Relaxed structures: Ti2AlC

In Ti2AlC, one C atom in 8 was replaced by Si or Se. All runs used one cell of 32 atoms, in which the atoms and the lattice relaxed.

Ti2AlC (P63/mmc), relaxed in BEEF-vdW (VASP):
{"group": "P6_3/mmc", "cell": {"a": 3.064, "c": 13.729}, "sites": [["Al", "2d", "1/3", "2/3", 0.75], ["C", "2a", 0, 0, 0], ["Ti", "4f", "1/3", "2/3", 0.0838]]}

Si substituting for C in Ti2AlC (P63/mmc), 1 in 8, relaxed in r2SCAN (our DFT code):
{"group": "P-3m1", "cell": {"a": 6.204, "c": 13.756}, "sites": [["Al", "2d", "1/3", "2/3", 0.7428], ["Al", "6i", 0.17, 0.3399, 0.2515], ["C", "1b", 0, 0, 0.5], ["C", "3e", 0, 0.5, 0], ["C", "3f", 0, 0.5, 0.5], ["Si", "1a", 0, 0, 0], ["Ti", "2d", "1/3", "2/3", 0.0827], ["Ti", "2d", "1/3", "2/3", 0.4182], ["Ti", "6i", 0.1663, 0.3326, 0.5828], ["Ti", "6i", 0.1815, 0.363, 0.9099]]}

Si substituting for C in Ti2AlC (P63/mmc), 1 in 8, relaxed in PBEsol (our DFT code):
{"group": "P-3m1", "cell": {"a": 6.167, "c": 13.673}, "sites": [["Al", "2d", "1/3", "2/3", 0.7423], ["Al", "6i", 0.1693, 0.3385, 0.2514], ["C", "1b", 0, 0, 0.5], ["C", "3e", 0, 0.5, 0], ["C", "3f", 0, 0.5, 0.5], ["Si", "1a", 0, 0, 0], ["Ti", "2d", "1/3", "2/3", 0.0825], ["Ti", "2d", "1/3", "2/3", 0.4183], ["Ti", "6i", 0.1663, 0.3326, 0.5825], ["Ti", "6i", 0.182, 0.3641, 0.9098]]}

Si substituting for C in Ti2AlC (P63/mmc), 1 in 8, relaxed in BEEF-vdW (VASP):
{"group": "P-3m1", "cell": {"a": 6.221, "c": 13.767}, "sites": [["Al", "2d", "1/3", "2/3", 0.7423], ["Al", "6i", 0.1696, 0.3391, 0.2514], ["C", "1b", 0, 0, 0.5], ["C", "3e", 0, 0.5, 0], ["C", "3f", 0, 0.5, 0.5], ["Si", "1a", 0, 0, 0], ["Ti", "2d", "1/3", "2/3", 0.0828], ["Ti", "2d", "1/3", "2/3", 0.4179], ["Ti", "6i", 0.1663, 0.3325, 0.583], ["Ti", "6i", 0.1817, 0.3634, 0.9093]]}

Si substituting for C in Ti2AlC (P63/mmc), 1 in 8, relaxed in r2SCAN+SOC (our DFT code):
{"group": "P-3m1", "cell": {"a": 6.204, "c": 13.756}, "sites": [["Al", "2d", "1/3", "2/3", 0.7428], ["Al", "6i", 0.17, 0.34, 0.2515], ["C", "1b", 0, 0, 0.5], ["C", "3e", 0, 0.5, 0], ["C", "3f", 0, 0.5, 0.5], ["Si", "1a", 0, 0, 0], ["Ti", "2d", "1/3", "2/3", 0.0826], ["Ti", "2d", "1/3", "2/3", 0.4182], ["Ti", "6i", 0.1663, 0.3326, 0.5828], ["Ti", "6i", 0.1815, 0.363, 0.9099]]}

Si substituting for C in Ti2AlC (P63/mmc), 1 in 8, relaxed in HSE06 (our DFT code):
{"group": "P-3m1", "cell": {"a": 6.181, "c": 13.701}, "sites": [["Al", "2d", "1/3", "2/3", 0.7427], ["Al", "6i", 0.1694, 0.3388, 0.2514], ["C", "1b", 0, 0, 0.5], ["C", "3e", 0, 0.5, 0], ["C", "3f", 0, 0.5, 0.5], ["Si", "1a", 0, 0, 0], ["Ti", "2d", "1/3", "2/3", 0.0826], ["Ti", "2d", "1/3", "2/3", 0.4185], ["Ti", "6i", 0.1663, 0.3326, 0.5824], ["Ti", "6i", 0.1817, 0.3634, 0.9104]]}

Si substituting for C in Ti2AlC (P63/mmc), 1 in 8, relaxed in HSE03 (our DFT code):
{"group": "P-3m1", "cell": {"a": 6.185, "c": 13.712}, "sites": [["Al", "2d", "1/3", "2/3", 0.7427], ["Al", "6i", 0.1694, 0.3388, 0.2514], ["C", "1b", 0, 0, 0.5], ["C", "3e", 0, 0.5, 0], ["C", "3f", 0, 0.5, 0.5], ["Si", "1a", 0, 0, 0], ["Ti", "2d", "1/3", "2/3", 0.0825], ["Ti", "2d", "1/3", "2/3", 0.4185], ["Ti", "6i", 0.1663, 0.3326, 0.5824], ["Ti", "6i", 0.1816, 0.3633, 0.9104]]}

Se substituting for C in Ti2AlC (P63/mmc), 1 in 8, relaxed in r2SCAN (our DFT code):
{"group": "P-3m1", "cell": {"a": 6.203, "c": 13.76}, "sites": [["Al", "2d", "1/3", "2/3", 0.7423], ["Al", "6i", 0.17, 0.3401, 0.2518], ["C", "1b", 0, 0, 0.5], ["C", "3e", 0, 0.5, 0], ["C", "3f", 0, 0.5, 0.5], ["Se", "1a", 0, 0, 0], ["Ti", "2d", "1/3", "2/3", 0.0841], ["Ti", "2d", "1/3", "2/3", 0.418], ["Ti", "6i", 0.1663, 0.3325, 0.5829], ["Ti", "6i", 0.1828, 0.3655, 0.908]]}

Se substituting for C in Ti2AlC (P63/mmc), 1 in 8, relaxed in PBEsol (our DFT code):
{"group": "P-3m1", "cell": {"a": 6.165, "c": 13.687}, "sites": [["Al", "2d", "1/3", "2/3", 0.742], ["Al", "6i", 0.1694, 0.3388, 0.2519], ["C", "1b", 0, 0, 0.5], ["C", "3e", 0, 0.5, 0], ["C", "3f", 0, 0.5, 0.5], ["Se", "1a", 0, 0, 0], ["Ti", "2d", "1/3", "2/3", 0.0841], ["Ti", "2d", "1/3", "2/3", 0.4181], ["Ti", "6i", 0.1662, 0.3325, 0.5825], ["Ti", "6i", 0.1829, 0.3658, 0.9083]]}

Se substituting for C in Ti2AlC (P63/mmc), 1 in 8, relaxed in BEEF-vdW (VASP):
{"group": "P-3m1", "cell": {"a": 6.223, "c": 13.781}, "sites": [["Al", "2d", "1/3", "2/3", 0.7417], ["Al", "6i", 0.1698, 0.3395, 0.252], ["C", "1b", 0, 0, 0.5], ["C", "3e", 0, 0.5, 0], ["C", "3f", 0, 0.5, 0.5], ["Se", "1a", 0, 0, 0], ["Ti", "2d", "1/3", "2/3", 0.0843], ["Ti", "2d", "1/3", "2/3", 0.4178], ["Ti", "6i", 0.1662, 0.3324, 0.583], ["Ti", "6i", 0.1831, 0.3662, 0.9075]]}

Se substituting for C in Ti2AlC (P63/mmc), 1 in 8, relaxed in r2SCAN+SOC (our DFT code):
{"group": "P-3m1", "cell": {"a": 6.204, "c": 13.76}, "sites": [["Al", "2d", "1/3", "2/3", 0.7423], ["Al", "6i", 0.17, 0.3401, 0.2518], ["C", "1b", 0, 0, 0.5], ["C", "3e", 0, 0.5, 0], ["C", "3f", 0, 0.5, 0.5], ["Se", "1a", 0, 0, 0], ["Ti", "2d", "1/3", "2/3", 0.0841], ["Ti", "2d", "1/3", "2/3", 0.418], ["Ti", "6i", 0.1663, 0.3325, 0.5829], ["Ti", "6i", 0.1828, 0.3655, 0.908]]}

Se substituting for C in Ti2AlC (P63/mmc), 1 in 8, relaxed in HSE06 (our DFT code):
{"group": "P-3m1", "cell": {"a": 6.189, "c": 13.662}, "sites": [["Al", "2d", "1/3", "2/3", 0.7425], ["Al", "6i", 0.1693, 0.3387, 0.2515], ["C", "1b", 0, 0, 0.5], ["C", "3e", 0, 0.5, 0], ["C", "3f", 0, 0.5, 0.5], ["Se", "1a", 0, 0, 0], ["Ti", "2d", "1/3", "2/3", 0.0837], ["Ti", "2d", "1/3", "2/3", 0.4181], ["Ti", "6i", 0.1663, 0.3325, 0.5827], ["Ti", "6i", 0.1827, 0.3655, 0.9089]]}

Se substituting for C in Ti2AlC (P63/mmc), 1 in 8, relaxed in HSE03 (our DFT code):
{"group": "P-3m1", "cell": {"a": 6.188, "c": 13.691}, "sites": [["Al", "2d", "1/3", "2/3", 0.7424], ["Al", "6i", 0.1694, 0.3388, 0.2516], ["C", "1b", 0, 0, 0.5], ["C", "3e", 0, 0.5, 0], ["C", "3f", 0, 0.5, 0.5], ["Se", "1a", 0, 0, 0], ["Ti", "2d", "1/3", "2/3", 0.0839], ["Ti", "2d", "1/3", "2/3", 0.4181], ["Ti", "6i", 0.1662, 0.3325, 0.5826], ["Ti", "6i", 0.1828, 0.3656, 0.9087]]}
